Tetragonal Cs2RhCl2Br4 from first principles

This crystal was built from Cs2RuCl2Br4 (I4/mmm) by replacing Ru by Rh.

The geometry is from r2SCAN (VASP, 450 eV cutoff) under symmetry constraints. Single-point runs followed with PBEsol+SOC (VASP). Values from PBEsol (VASP) and the machine-learned potential SevenNet-0 follow a separate relaxation.

Computing times, on virtual CPUs of a shared Intel Xeon server
Method | k-points | One run
r2SCAN (VASP) | 6×6×6 | not given
r2SCAN (GPAW) | 6×6×6 | 6.9 min on 8 CPUs
PBEsol (VASP) | 6×6×6 | not given
PBEsol+SOC (VASP) | 6×6×6 | not given
v2-sregTM (VASP) | 6×6×6 | not given
HSE06 (VASP) | 3×3×3 | not given
SevenNet-0 | n/a | under 1 s on 1 CPU
PBEsol+DMFT (w2dynamics) | 6×6×6 | not given
One run is the wall time to compute the 9-atom cell from scratch, at fixed geometry with those k-points, plus any analysis of its bands, orbitals and charges, which differs between methods. DMFT's k-points and times are for primitive cells, which can have fewer atoms, and one run covers its bands and all the iterations of its loop.

r2SCAN tends to overstate a metal's moments. r2SCAN often misses the gap of magnetic compounds like this one. The formation energy's elemental references include the Br2 molecule. The density of states is a broadened average over interpolated bands, and can be 20% or more from the value at the Fermi level itself. Bulk Cs2RhCl2Br4 was computed with parallel spins. At its relaxed geometry under PBEsol, one antiparallel start ends about 15 meV per magnetic atom higher, and no other order was tried.

data_Cs2RhCl2Br4
_symmetry_space_group_name_H-M 'I4/mmm'
_symmetry_Int_Tables_number 139
_cell_length_a 7.213
_cell_length_b 7.213
_cell_length_c 11.28
_cell_angle_alpha 90
_cell_angle_beta 90
_cell_angle_gamma 90
loop_
_atom_site_label
_atom_site_fract_x
_atom_site_fract_y
_atom_site_fract_z
Cl1 0 0 0.2095
Br1 0.2429 0.2429 0
Rh1 0 0 0
Cs1 0 0.5 0.25

Property | r2SCAN | PBEsol | PBEsol+SOC | SevenNet-0
Formation energy (eV/atom) | −1.375 | −1.220 | n/a | −1.257
Spin moment per atom (μB) | 0.11 | 0.10 | 0.06 | n/a
Volume per atom (Å³) | 32.61 | 30.83 | n/a | 35.98
Bulk modulus (GPa) | n/a | n/a | n/a | 9
Density of states at E_F (states/eV per atom) | 0.73 | 0.96 | 0.95 | n/a

It has no band gap in r2SCAN, and the states at the Fermi level are mainly Rh d and Br p. Dynamical mean-field theory (PBEsol+DMFT in w2dynamics; U = 4.5 eV and J = 0.67 eV on Rh d; a static U of 3 eV on Br p and 4 eV on Cl p) describes the paramagnet at 600 K. Such results depend on U and J, and some true Mott insulators stay metals. The paramagnet is a bad metal, in which d electrons of Rh scatter too strongly to form quasiparticles, so it has no mass enhancement. It has no large unscreened d moment.

At 0 K, SevenNet-0 finds no imaginary vibration in a supercell of 72 atoms.